Relaxed structures: Pb3SnO4

Sheets with different numbers of (001) layers were taken from layered Pb3SnO4, stacked as in the bulk. Indices refer to the conventional cell of the ordered crystal (Pmm2). On the tetragonal axes of the simpler crystal in which Sn and Pb aren't told apart, (001) is of the type {001}. Each sheet stands free in vacuum, and its atoms and in-plane lattice relaxed.

Pb3SnO4 (Pmm2), relaxed in rev-vdW-DF2 (VASP):
{"group": "Pmm2", "cell": {"a": 3.985, "b": 7.948, "c": 4.997}, "sites": [["O", "1c", 0.5, 0, 0.9816], ["O", "1d", 0.5, 0.5, 0.0044], ["O", "2g", 0, 0.239, 0.9943], ["Pb", "1b", 0, 0.5, 0.7627], ["Pb", "2h", 0.5, 0.2444, 0.2434], ["Sn", "1a", 0, 0, 0.7759]]}

A sheet of Pb3SnO4 (Pmm2), 1 layer, relaxed in rev-vdW-DF2 (VASP):
8
Lattice="7.5116 0 0 0 4.1336 0 0 0 15.3951" pbc="T T F"
Pb 1.854 2.067 6.5
Pb 5.658 2.067 6.5
O 1.803 0 7.625
O 5.709 0 7.625
O 3.756 2.067 7.795
O 0 2.067 7.875
Sn 0 0 8.866
Pb 3.756 0 8.946

A sheet of Pb3SnO4 (Pmm2), 2 layers, relaxed in rev-vdW-DF2 (VASP):
16
Lattice="7.662 0 0 0 4.0857 0 0 0 20.3082" pbc="T T F"
Pb 1.886 2.043 6.402
Pb 5.775 2.043 6.402
O 1.831 0 7.556
O 5.831 0 7.556
O 3.831 2.043 7.641
O 0 2.043 7.757
Sn 0 0 8.757
Pb 3.831 0 8.834
Pb 1.894 2.043 11.522
Pb 5.768 2.043 11.522
O 1.844 0 12.676
O 5.818 0 12.676
O 0 2.043 12.837
O 3.831 2.043 12.797
Sn 0 0 13.869
Pb 3.831 0 13.966
